Relaxed structures from a DFT study of SiGe (F-43m) with Pb on 6.25% of the Si sites (1.5×10²¹ cm⁻³); ordered alloy, periodic array of neutral dopants, at the undoped r2SCAN lattice

They can include metastable forms, forms that only their symmetry keeps from distorting, and reference structures, such as a clean host or a free molecule. Many lattices were held, and may come from another functional.

A doped cell (Ge16PbSi15), relaxed in r2SCAN on the undoped crystal's lattice:
{"group": "I-43m", "cell": {"a": 11.094}, "sites": [["Ge", "8c", 0.1362, 0.1362, 0.8638], ["Ge", "24g", 0.1232, 0.1232, 0.3749], ["Pb", "2a", 0, 0, 0], ["Si", "6b", 0, 0, 0.5], ["Si", "24g", 0.0004, 0.2529, 0.7471]]}
